Relaxed structures: Ag2Bi

In Ag2Bi, every Bi atom was replaced by P, Hg or Pb. Each began in the structure of Ag2Bi, and the atoms and the lattice relaxed within its symmetry.

Ag2Pb (P6/mmm), unstable to distortion according to a learned potential, relaxed in PBE (GPAW):
{"group": "P6/mmm", "cell": {"a": 4.863, "c": 3.295}, "sites": [["Ag", "2d", "1/3", "2/3", 0.5], ["Pb", "1a", 0, 0, 0]]}

Ag2Hg (P6/mmm), held on the lattice of Ag2Bi, relaxed in PBE (GPAW):
{"group": "P6/mmm", "cell": {"a": 4.94, "c": 3.23}, "sites": [["Ag", "2d", "1/3", "2/3", 0.5], ["Hg", "1a", 0, 0, 0]]}
